Relaxed structures: FePtCuNi2

The Cu and Ni atoms of FePtCuNi2 were arranged in different patterns on the sites that they share. All patterns used one cell of 10 atoms with 6 of these sites, and the atoms and the lattice relaxed.

FePtCuNi2 (Pm), Pm order with 47% unlike pairs, spin-polarized, relaxed in PBEsol (VASP):
{"group": "Pm", "cell": {"a": 4.499, "b": 2.595, "c": 10.374, "beta": 98.39}, "sites": [["Cu", "1a", 0.5946, 0, 0.7865], ["Cu", "1a", 0.8017, 0, 0.4075], ["Fe", "1a", 0.4027, 0, 0.2117], ["Fe", "1b", 0.9073, 0.5, 0.2117], ["Ni", "1a", 0.1986, 0, 0.5969], ["Ni", "1b", 0.0953, 0.5, 0.7853], ["Ni", "1b", 0.2996, 0.5, 0.403], ["Ni", "1b", 0.6983, 0.5, 0.5974], ["Pt", "1a", 0.0013, 0, 0.9987], ["Pt", "1b", 0.5005, 0.5, 0.0013]]}

FePtCuNi2 (Pm), Pm order with 43% unlike pairs, spin-polarized, relaxed in PBEsol (VASP):
{"group": "Pm", "cell": {"a": 4.501, "b": 2.595, "c": 10.366, "beta": 98.41}, "sites": [["Cu", "1a", 0.8055, 0, 0.4069], ["Cu", "1b", 0.7012, 0.5, 0.5987], ["Fe", "1a", 0.4071, 0, 0.2116], ["Fe", "1b", 0.9107, 0.5, 0.2103], ["Ni", "1a", 0.2072, 0, 0.5974], ["Ni", "1a", 0.595, 0, 0.7883], ["Ni", "1b", 0.1032, 0.5, 0.7856], ["Ni", "1b", 0.2968, 0.5, 0.4024], ["Pt", "1a", 0.0034, 0, 0.9977], ["Pt", "1b", 0.5041, 0.5, 0.0008]]}

FePtCuNi2 (Cm), R3m order with 40% unlike pairs, spin-polarized, relaxed in PBEsol (VASP):
{"group": "Cm", "cell": {"a": 4.492, "b": 2.598, "c": 10.363, "beta": 98.31}, "sites": [["Cu", "2a", 0.2977, 0.5, 0.403], ["Fe", "2a", 0.0921, 0.5, 0.7873], ["Ni", "2a", 0.1957, 0, 0.5986], ["Ni", "2a", 0.4009, 0, 0.2116], ["Pt", "2a", 0.4965, 0.5, 0.9997]]}

FePtCuNi2 (Cm), R3m order with 20% unlike pairs, spin-polarized, relaxed in PBEsol (VASP):
{"group": "Cm", "cell": {"a": 4.489, "b": 2.595, "c": 10.408, "beta": 98.26}, "sites": [["Cu", "2a", 0.1937, 0, 0.5928], ["Fe", "2a", 0.0937, 0.5, 0.7916], ["Ni", "2a", 0.2967, 0.5, 0.3994], ["Ni", "2a", 0.4015, 0, 0.2142], ["Pt", "2a", 0.4974, 0.5, 0.0021]]}
